Relaxed structures: ZnS

The amount of Sn in ZnS was varied, by putting it in place of one Zn atom (site 1 of 2) in cells of 32 and 8 atoms. In each cell the atoms and the lattice relaxed.

ZnS (P63mc), relaxed in SG4 (VASP):
{"group": "P6_3mc", "cell": {"a": 3.785, "c": 12.385}, "sites": [["S", "2a", 0, 0, 0.1873], ["S", "2b", "1/3", "2/3", 0.4376], ["Zn", "2a", 0, 0, 0.0001], ["Zn", "2b", "1/3", "2/3", 0.25]]}

Sn substituting for Zn (site 1 of 2) in ZnS (P63mc), 6.25% Sn, relaxed in HSE06 (our DFT code):
{"group": "P3m1", "cell": {"a": 7.717, "c": 12.807}, "sites": [["S", "1a", 0, 0, 0.2371], ["S", "1a", 0, 0, 0.6817], ["S", "1b", "1/3", "2/3", 0.9353], ["S", "1c", "2/3", "1/3", 0.4361], ["S", "3d", 0.0009, 0.5004, 0.1849], ["S", "3d", 0.0019, 0.5009, 0.6846], ["S", "3d", 0.1703, 0.3405, 0.4421], ["S", "3d", 0.3558, 0.1779, 0.9249], ["Sn", "1a", 0, 0, 0.0154], ["Zn", "1a", 0, 0, 0.4918], ["Zn", "1b", "1/3", "2/3", 0.7481], ["Zn", "1c", "2/3", "1/3", 0.25], ["Zn", "3d", 0.0003, 0.5002, 0.998], ["Zn", "3d", 0.1717, 0.3434, 0.2577], ["Zn", "3d", 0.3346, 0.1673, 0.7414], ["Zn", "3d", 0.5003, 0.0006, 0.5014]]}

Sn substituting for Zn (site 1 of 2) in ZnS (P63mc), 6.25% Sn, relaxed in PBEsol (our DFT code):
{"group": "P3m1", "cell": {"a": 7.619, "c": 12.638}, "sites": [["S", "1a", 0, 0, 0.2396], ["S", "1a", 0, 0, 0.6806], ["S", "1b", "1/3", "2/3", 0.9353], ["S", "1c", "2/3", "1/3", 0.4362], ["S", "3d", 0.0004, 0.5002, 0.1845], ["S", "3d", 0.0019, 0.501, 0.6847], ["S", "3d", 0.1705, 0.341, 0.4417], ["S", "3d", 0.3567, 0.1783, 0.9247], ["Sn", "1a", 0, 0, 0.0185], ["Zn", "1a", 0, 0, 0.4908], ["Zn", "1b", "1/3", "2/3", 0.7482], ["Zn", "1c", "2/3", "1/3", 0.2503], ["Zn", "3d", 0.0004, 0.5002, 0.9979], ["Zn", "3d", 0.1727, 0.3453, 0.257], ["Zn", "3d", 0.3341, 0.167, 0.7414], ["Zn", "3d", 0.5003, 0.0007, 0.5017]]}

Sn substituting for Zn (site 1 of 2) in ZnS (P63mc), 6.25% Sn, relaxed in r2SCAN (our DFT code):
{"group": "P3m1", "cell": {"a": 7.663, "c": 12.739}, "sites": [["S", "1a", 0, 0, 0.2391], ["S", "1a", 0, 0, 0.6813], ["S", "1b", "1/3", "2/3", 0.9351], ["S", "1c", "2/3", "1/3", 0.436], ["S", "3d", 0.0007, 0.5004, 0.1845], ["S", "3d", 0.0018, 0.5009, 0.6845], ["S", "3d", 0.1705, 0.341, 0.4422], ["S", "3d", 0.356, 0.178, 0.9243], ["Sn", "1a", 0, 0, 0.0171], ["Zn", "1a", 0, 0, 0.4915], ["Zn", "1b", "1/3", "2/3", 0.7481], ["Zn", "1c", "2/3", "1/3", 0.25], ["Zn", "3d", 0.0002, 0.5001, 0.9979], ["Zn", "3d", 0.1721, 0.3442, 0.2577], ["Zn", "3d", 0.3344, 0.1672, 0.7412], ["Zn", "3d", 0.5004, 0.0007, 0.5017]]}

Sn substituting for Zn (site 1 of 2) in ZnS (P63mc), 6.25% Sn, relaxed in SG4 (VASP):
{"group": "P3m1", "cell": {"a": 7.616, "c": 12.63}, "sites": [["S", "1a", 0, 0, 0.2428], ["S", "1a", 0, 0, 0.6791], ["S", "1b", "1/3", "2/3", 0.9351], ["S", "1c", "2/3", "1/3", 0.4363], ["S", "3d", 0.0002, 0.5001, 0.184], ["S", "3d", 0.0018, 0.5009, 0.6851], ["S", "3d", 0.1711, 0.3422, 0.4417], ["S", "3d", 0.3546, 0.1773, 0.9247], ["Sn", "1a", 0, 0, 0.0209], ["Zn", "1a", 0, 0, 0.4881], ["Zn", "1b", "1/3", "2/3", 0.7482], ["Zn", "1c", "2/3", "1/3", 0.2504], ["Zn", "3d", 0.0002, 0.5001, 0.9974], ["Zn", "3d", 0.1732, 0.3464, 0.2569], ["Zn", "3d", 0.3329, 0.1664, 0.7411], ["Zn", "3d", 0.5005, 0.0009, 0.5021]]}

Sn substituting for Zn (site 1 of 2) in ZnS (P63mc), 6.25% Sn, relaxed in HISS (our DFT code):
{"group": "P3m1", "cell": {"a": 7.66, "c": 12.748}, "sites": [["S", "1a", 0, 0, 0.2394], ["S", "1a", 0, 0, 0.6814], ["S", "1b", "1/3", "2/3", 0.9351], ["S", "1c", "2/3", "1/3", 0.436], ["S", "3d", 0.0008, 0.5004, 0.1846], ["S", "3d", 0.0018, 0.5009, 0.6845], ["S", "3d", 0.1705, 0.341, 0.4423], ["S", "3d", 0.3547, 0.1774, 0.9245], ["Sn", "1a", 0, 0, 0.0155], ["Zn", "1a", 0, 0, 0.4914], ["Zn", "1b", "1/3", "2/3", 0.748], ["Zn", "1c", "2/3", "1/3", 0.2499], ["Zn", "3d", 0.0004, 0.5002, 0.998], ["Zn", "3d", 0.1717, 0.3434, 0.2578], ["Zn", "3d", 0.3345, 0.1672, 0.741], ["Zn", "3d", 0.5004, 0.0008, 0.5016]]}

Sn substituting for Zn (site 1 of 2) in ZnS (P63mc), 25% Sn, relaxed in HSE06 (our DFT code):
8
Lattice="3.8629 0 0 -1.9314 3.3453 0 0 0 14.0417" pbc="T T T"
Sn 0 0 0.015
S 0 0 3.201
Zn 0 2.23 3.912
S 0 2.23 6.351
Zn 0 0 7.012
S 0 0 9.463
Zn 1.931 1.115 10.125
S 1.931 1.115 12.577

Sn substituting for Zn (site 1 of 2) in ZnS (P63mc), 25% Sn, relaxed in PBEsol (our DFT code):
8
Lattice="3.8083 0 0 -1.9042 3.2981 0 0 0 13.8368" pbc="T T T"
Sn 0 0 0.057
S 0 0 3.132
Zn 0 2.199 3.853
S 0 2.199 6.239
Zn 0 0 6.922
S 0 0 9.312
Zn 1.904 1.099 9.997
S 1.904 1.099 12.376

Sn substituting for Zn (site 1 of 2) in ZnS (P63mc), 25% Sn, relaxed in r2SCAN (our DFT code):
8
Lattice="3.8354 0 0 -1.9177 3.3216 0 0 0 13.9924" pbc="T T T"
Sn 0 0 0.019
S 0 0 3.202
Zn 0 2.214 3.908
S 0 2.214 6.33
Zn 0 0 6.994
S 0 0 9.422
Zn 1.918 1.107 10.087
S 1.918 1.107 12.508

Sn substituting for Zn (site 1 of 2) in ZnS (P63mc), 25% Sn, relaxed in SG4 (VASP):
8
Lattice="3.804 0 0 -1.902 3.2944 0 0 0 13.8269" pbc="T T T"
Sn 0 0 0.066
S 0 0 3.125
Zn 0 2.196 3.851
S 0 2.196 6.232
Zn 0 0 6.916
S 0 0 9.303
Zn 1.902 1.098 9.99
S 1.902 1.098 12.368

Sn substituting for Zn (site 1 of 2) in ZnS (P63mc), 25% Sn, relaxed in HISS (our DFT code):
8
Lattice="3.8355 0 0 -1.9177 3.3216 0 0 0 14.0078" pbc="T T T"
Sn 0 0 0
S 0 0 3.216
Zn 0 2.214 3.91
S 0 2.214 6.347
Zn 0 0 6.993
S 0 0 9.441
Zn 1.918 1.107 10.086
S 1.918 1.107 12.537
